Relaxed structures from a DFT study of Cu on Ga's site in Ga2O3 (C2/m); octahedral Ga site, neutral

They can include metastable forms, forms that only their symmetry keeps from distorting, and reference structures, such as a clean host or a free molecule. Many lattices were held, and may come from another functional.

A supercell with the defect (1 Cu, 35 Ga and 54 O atoms, net moment 2 μB), relaxed in r2SCAN:
90
Lattice="0 9.1397 0 7.5287 4.5699 -5.651 -10.8849 0 -5.6579" pbc="T T T"
O -3.644 6.088 -9.928
O -3.65 9.139 -9.927
O -3.644 12.19 -9.928
Ga -2.637 4.569 -9.63
Ga -2.651 7.615 -9.64
Ga -2.651 10.663 -9.64
O -5.919 4.57 -9.103
O 0.183 6.099 -9.107
O -5.917 7.617 -9.103
O 0.212 9.14 -9.102
O -5.915 10.664 -9.102
O 0.184 12.181 -9.106
O -2.185 4.57 -7.852
O -2.185 7.616 -7.86
O -2.185 10.662 -7.86
Ga -5.45 4.57 -7.325
Ga 0.684 6.087 -7.334
Ga -5.447 7.619 -7.325
Ga 0.686 9.14 -7.324
Ga -5.446 10.663 -7.324
Ga 0.685 12.194 -7.334
O -4.453 3.047 -7.031
O 1.685 4.571 -7.031
O -4.454 6.094 -7.031
O 1.68 7.613 -7.039
O -4.454 9.14 -7.028
O 1.681 10.667 -7.038
Ga -8.68 1.524 -6.705
Ga -2.541 3.045 -6.696
Ga -8.681 4.569 -6.704
Ga 3.598 4.569 -6.702
Ga -2.542 6.094 -6.696
Ga -8.68 7.614 -6.705
Ga 3.595 7.615 -6.699
Ga -2.541 9.139 -6.698
Ga 3.595 10.664 -6.699
O -6.792 1.541 -6.018
O -0.648 3.046 -6.013
O -6.787 4.569 -6.014
O 5.49 4.57 -6.008
O -0.647 6.092 -6.012
O -6.791 7.599 -6.017
O 5.49 7.616 -6.008
O -0.649 9.139 -6.01
O 5.491 10.663 -6.007
O -8.85 3.05 -5.306
O -2.709 4.57 -5.294
O -8.85 6.09 -5.305
O 3.432 6.093 -5.297
O -2.712 7.617 -5.295
O -8.848 9.14 -5.311
O 3.429 9.14 -5.297
O -2.712 10.662 -5.295
O 3.432 12.186 -5.297
Cu -6.959 9.14 -4.656
Ga -6.956 3.044 -4.614
Ga -0.814 4.57 -4.608
Ga -6.955 6.096 -4.614
Ga 5.327 6.093 -4.605
Ga -0.815 7.616 -4.608
Ga 5.324 9.14 -4.607
Ga -0.816 10.663 -4.608
Ga 5.327 12.188 -4.606
O -5.046 3.047 -4.275
O 1.098 4.569 -4.275
O -5.046 6.091 -4.275
O 1.098 7.615 -4.276
O -5.052 9.139 -4.262
O 1.097 10.662 -4.277
Ga -4.057 1.521 -3.986
Ga 2.094 3.045 -3.987
Ga -4.047 4.569 -3.984
Ga 2.095 6.092 -3.987
Ga -4.056 7.618 -3.986
Ga 2.093 9.139 -3.985
O -1.171 3.047 -3.448
O -1.171 6.093 -3.448
O -1.17 9.14 -3.447
O -3.573 1.524 -2.209
O 2.564 3.046 -2.208
O -3.576 4.569 -2.207
O 2.565 6.092 -2.208
O -3.573 7.615 -2.209
O 2.567 9.139 -2.207
Ga -0.704 3.046 -1.669
Ga -0.703 6.093 -1.67
Ga -0.704 9.14 -1.669
O 0.294 1.523 -1.379
O 0.292 4.57 -1.381
O 0.294 7.617 -1.379

A supercell with the defect (1 Cu, 63 Ga and 96 O atoms, net moment 2 μB), relaxed in r2SCAN:
160
Lattice="0 -12.1863 0 10.8849 0 5.6579 -2.7817 -6.0931 11.3065" pbc="T T T"
O -0.288 -10.667 1.38
O -0.295 -7.617 1.379
O -0.295 -4.569 1.379
O -0.288 -1.519 1.38
Ga 0.719 -12.186 1.678
Ga 0.704 -9.14 1.668
Ga 0.702 -6.093 1.669
Ga 0.704 -3.046 1.668
O 3.541 -10.659 2.201
O 3.572 -7.619 2.207
O 3.572 -4.568 2.207
O 3.541 -1.528 2.201
O 1.173 -9.139 3.447
O 1.172 -6.093 3.447
O 1.173 -3.046 3.447
O 1.172 -12.186 3.455
Ga 4.042 -10.671 3.974
Ga 4.044 -7.619 3.985
Ga 4.044 -4.568 3.985
Ga 4.042 -1.516 3.974
O 5.042 -12.186 4.277
O 5.038 -9.146 4.27
O 5.039 -6.093 4.276
O 5.038 -3.041 4.27
Ga 0.816 -13.71 4.61
Ga 6.955 -12.186 4.608
Ga 0.816 -10.661 4.61
Ga 6.952 -9.141 4.61
Ga 0.816 -7.615 4.607
Ga 6.952 -6.093 4.61
Ga 0.816 -4.57 4.607
Ga 6.952 -3.044 4.61
O 2.71 -13.709 5.295
O 8.847 -12.186 5.302
O 2.71 -10.663 5.295
O 8.846 -9.14 5.302
O 2.708 -7.616 5.298
O 8.844 -6.093 5.301
O 2.708 -4.57 5.298
O 8.846 -3.046 5.302
O 0.649 -12.186 6.013
O 6.788 -10.663 6.013
O 0.65 -9.139 6.011
O 6.785 -7.618 6.013
O 0.649 -6.093 6.01
O 6.785 -4.568 6.013
O 0.65 -3.047 6.011
O 6.788 -1.523 6.013
Ga 2.543 -12.187 6.698
Ga 8.683 -10.665 6.705
Ga 2.543 -9.14 6.699
Ga 8.678 -7.617 6.704
Ga 2.542 -6.094 6.7
Ga 8.678 -4.57 6.704
Ga 2.543 -3.047 6.699
Ga 8.683 -1.522 6.705
O -1.685 -13.71 7.032
O 4.455 -12.186 7.034
O -1.685 -10.663 7.032
O 4.455 -9.139 7.033
O -1.686 -7.617 7.032
O 4.454 -6.093 7.035
O -1.686 -4.57 7.031
O 4.455 -3.047 7.033
Ga -0.689 -15.233 7.32
Ga 5.451 -13.709 7.324
Ga -0.688 -12.186 7.323
Ga 5.451 -10.663 7.324
Ga -0.689 -9.14 7.32
Ga 5.45 -7.616 7.326
Ga -0.689 -6.093 7.321
Ga 5.45 -4.57 7.326
O 2.186 -13.71 7.86
O 8.323 -12.187 7.865
O 2.186 -10.663 7.86
O 8.324 -9.141 7.865
O 2.187 -7.617 7.862
O 8.32 -6.093 7.865
O 2.187 -4.57 7.862
O 8.324 -3.046 7.865
O -0.218 -15.232 9.098
O 5.918 -13.71 9.103
O -0.219 -12.186 9.101
O 5.918 -10.662 9.103
O -0.218 -9.14 9.098
O 5.917 -7.615 9.105
O -0.217 -6.093 9.098
O 5.917 -4.57 9.105
Ga 2.653 -13.709 9.638
Ga 8.793 -12.186 9.643
Ga 2.653 -10.663 9.638
Ga 8.791 -9.139 9.644
Ga 2.657 -7.615 9.639
Ga 8.79 -6.093 9.643
Ga 2.657 -4.571 9.639
Ga 8.791 -3.047 9.644
O 3.649 -15.232 9.932
O 9.788 -13.71 9.935
O 3.65 -12.186 9.931
O 9.788 -10.662 9.935
O 3.649 -9.14 9.932
O 9.788 -7.616 9.934
O 3.649 -6.093 9.936
O 9.788 -4.57 9.934
Ga -0.577 -16.755 10.258
Ga 5.562 -15.232 10.265
Ga -0.577 -13.709 10.261
Ga 5.562 -12.186 10.263
Ga -0.577 -10.663 10.261
Ga 5.561 -9.139 10.265
Ga -0.577 -7.617 10.258
Ga 5.561 -6.093 10.268
O 1.311 -16.739 10.945
O 1.316 -10.663 10.95
O 1.311 -7.634 10.946
O 7.453 -15.234 10.955
O 1.316 -13.709 10.95
O 7.454 -12.186 10.954
O 7.453 -9.139 10.955
O 7.453 -6.093 10.955
O -0.747 -15.228 11.659
O 5.394 -13.71 11.667
O -0.743 -12.186 11.664
O 5.394 -10.663 11.667
O -0.747 -9.144 11.659
O 5.391 -7.616 11.67
O -0.745 -6.093 11.652
O 5.391 -4.57 11.67
Ga 1.148 -15.236 12.349
Ga 1.148 -9.137 12.349
Cu 1.144 -6.093 12.307
Ga 7.287 -13.71 12.358
Ga 1.149 -12.187 12.354
Ga 7.287 -10.664 12.358
Ga 7.285 -7.617 12.359
Ga 7.285 -4.57 12.359
O 3.058 -15.232 12.688
O 3.061 -12.186 12.688
O 3.058 -9.141 12.688
O 3.051 -6.093 12.703
Ga 4.047 -16.758 12.979
Ga 4.057 -13.71 12.978
Ga 4.057 -10.662 12.978
Ga 4.047 -7.614 12.979
O 6.931 -15.233 13.519
O 6.929 -12.187 13.518
O 6.931 -9.141 13.519
O 6.932 -6.094 13.519
O 4.53 -16.755 14.755
O 4.527 -13.71 14.756
O 4.527 -10.662 14.756
O 4.531 -7.617 14.755
Ga 7.4 -15.233 15.296
Ga 7.398 -12.186 15.296
Ga 7.4 -9.14 15.296
Ga 7.399 -6.093 15.296
O 8.397 -16.757 15.586
O 8.396 -13.709 15.585
O 8.396 -10.664 15.585
O 8.397 -7.616 15.586

A supercell with the defect (1 Cu, 35 Ga and 54 O atoms, net moment 2 μB), relaxed in HSE06:
90
Lattice="0 9.1259 0 7.529 4.563 -5.6313 -10.8985 0 -5.6559" pbc="T T T"
O -3.655 6.079 -9.915
O -3.66 9.126 -9.915
O -3.654 12.172 -9.915
Ga -2.657 4.563 -9.616
Ga -2.672 7.604 -9.626
Ga -2.672 10.647 -9.626
O -5.912 4.563 -9.084
O 0.203 6.083 -9.085
O -5.91 7.605 -9.083
O 0.223 9.126 -9.078
O -5.909 10.648 -9.083
O 0.204 12.17 -9.085
O -2.215 4.563 -7.842
O -2.214 7.605 -7.85
O -2.214 10.646 -7.85
Ga -5.453 4.564 -7.31
Ga 0.687 6.077 -7.312
Ga -5.45 7.607 -7.309
Ga 0.686 9.127 -7.303
Ga -5.45 10.646 -7.309
Ga 0.687 12.177 -7.312
O -4.467 3.043 -7.016
O 1.677 4.564 -7.008
O -4.467 6.085 -7.016
O 1.672 7.602 -7.018
O -4.466 9.127 -7.013
O 1.672 10.652 -7.018
Ga -8.694 1.522 -6.702
Ga -2.551 3.041 -6.688
Ga -8.694 4.563 -6.701
Ga 3.594 4.563 -6.687
Ga -2.551 6.085 -6.687
Ga -8.694 7.603 -6.702
Ga 3.59 7.604 -6.684
Ga -2.55 9.126 -6.689
Ga 3.59 10.648 -6.684
O -6.804 1.531 -6.017
O -0.657 3.042 -6.01
O -6.8 4.563 -6.017
O 5.486 4.563 -5.999
O -0.656 6.084 -6.009
O -6.804 7.595 -6.016
O 5.487 7.605 -5.998
O -0.658 9.126 -6.006
O 5.487 10.648 -5.998
O -8.859 3.044 -5.293
O -2.714 4.563 -5.276
O -8.859 6.082 -5.292
O 3.431 6.085 -5.272
O -2.718 7.605 -5.277
O -8.853 9.126 -5.294
O 3.428 9.126 -5.273
O -2.718 10.646 -5.277
O 3.431 12.167 -5.272
Cu -6.967 9.126 -4.655
Ga -6.965 3.039 -4.607
Ga -0.819 4.563 -4.596
Ga -6.965 6.087 -4.607
Ga 5.327 6.084 -4.587
Ga -0.821 7.605 -4.595
Ga 5.324 9.126 -4.588
Ga -0.821 10.647 -4.595
Ga 5.327 12.169 -4.587
O -5.052 3.043 -4.276
O 1.096 4.562 -4.268
O -5.052 6.082 -4.275
O 1.096 7.604 -4.271
O -5.059 9.125 -4.263
O 1.096 10.646 -4.271
Ga -4.072 1.518 -3.986
Ga 2.084 3.041 -3.98
Ga -4.062 4.562 -3.984
Ga 2.084 6.084 -3.98
Ga -4.072 7.607 -3.986
Ga 2.082 9.125 -3.978
O -1.155 3.042 -3.437
O -1.155 6.084 -3.437
O -1.155 9.126 -3.436
O -3.599 1.522 -2.212
O 2.545 3.041 -2.205
O -3.602 4.563 -2.21
O 2.545 6.084 -2.205
O -3.599 7.604 -2.212
O 2.545 9.125 -2.204
Ga -0.698 3.042 -1.662
Ga -0.697 6.085 -1.662
Ga -0.698 9.126 -1.662
O 0.291 1.521 -1.37
O 0.29 4.563 -1.373
O 0.291 7.606 -1.37

A supercell with the defect (1 Cu, 35 Ga and 54 O atoms, net moment 2 μB), relaxed in PBEsol:
90
Lattice="0 9.148 0 7.5225 4.574 -5.6366 -10.8866 0 -5.6577" pbc="T T T"
O -3.649 6.093 -9.915
O -3.656 9.148 -9.914
O -3.649 12.202 -9.914
Ga -2.644 4.574 -9.616
Ga -2.662 7.622 -9.627
Ga -2.662 10.673 -9.627
O -5.932 4.576 -9.092
O 0.16 6.107 -9.093
O -5.929 7.624 -9.093
O 0.197 9.149 -9.086
O -5.927 10.675 -9.092
O 0.161 12.191 -9.092
O -2.183 7.623 -7.851
O -2.183 10.671 -7.851
O -2.183 4.574 -7.841
Ga -5.451 4.575 -7.318
Ga 0.681 6.093 -7.326
Ga -5.448 7.626 -7.318
Ga 0.684 9.149 -7.312
Ga -5.447 10.673 -7.318
Ga 0.682 12.205 -7.326
O -4.458 3.051 -7.025
O 1.677 4.575 -7.021
O -4.459 6.101 -7.025
O 1.674 7.62 -7.027
O -4.459 9.149 -7.021
O 1.675 10.678 -7.027
Ga -8.683 1.525 -6.706
Ga -2.545 3.048 -6.692
Ga -8.684 4.573 -6.703
Ga 3.592 4.573 -6.693
Ga -2.545 6.099 -6.691
Ga -8.683 7.621 -6.706
Ga 3.59 7.621 -6.69
Ga -2.545 9.147 -6.693
Ga 3.59 10.673 -6.69
O -6.795 1.544 -6.014
O -0.652 3.048 -6.004
O -6.789 4.574 -6.009
O 5.485 4.574 -5.994
O -0.65 6.098 -6.003
O -6.795 7.605 -6.012
O 5.486 7.622 -5.993
O -0.652 9.147 -6
O 5.486 10.673 -5.993
O -8.854 3.054 -5.306
O -2.713 4.574 -5.288
O -8.854 6.095 -5.306
O 3.426 6.099 -5.287
O -2.717 7.624 -5.29
O -8.851 9.149 -5.313
O 3.424 9.148 -5.287
O -2.717 10.671 -5.29
O 3.426 12.197 -5.287
Cu -6.962 9.148 -4.657
Ga -6.959 3.047 -4.607
Ga -0.818 4.574 -4.599
Ga -6.959 6.102 -4.607
Ga 5.322 6.098 -4.59
Ga -0.82 7.623 -4.597
Ga 5.319 9.149 -4.592
Ga -0.82 10.673 -4.597
Ga 5.322 12.2 -4.59
O -5.048 3.05 -4.27
O 1.095 4.573 -4.266
O -5.048 6.096 -4.27
O 1.095 7.622 -4.268
O -5.054 9.147 -4.258
O 1.094 10.672 -4.268
Ga -4.063 1.521 -3.982
Ga 2.088 3.048 -3.979
Ga -4.052 4.573 -3.981
Ga 2.088 6.098 -3.979
Ga -4.062 7.625 -3.982
Ga 2.086 9.147 -3.977
O -1.181 3.05 -3.443
O -1.181 6.099 -3.443
O -1.18 9.149 -3.442
O -3.566 1.525 -2.209
O 2.569 3.048 -2.204
O -3.569 4.573 -2.207
O 2.57 6.097 -2.204
O -3.566 7.621 -2.209
O 2.572 9.147 -2.204
Ga -0.701 3.05 -1.668
Ga -0.701 6.099 -1.668
Ga -0.702 9.148 -1.668
O 0.292 1.524 -1.378
O 0.291 4.575 -1.38
O 0.292 7.625 -1.378
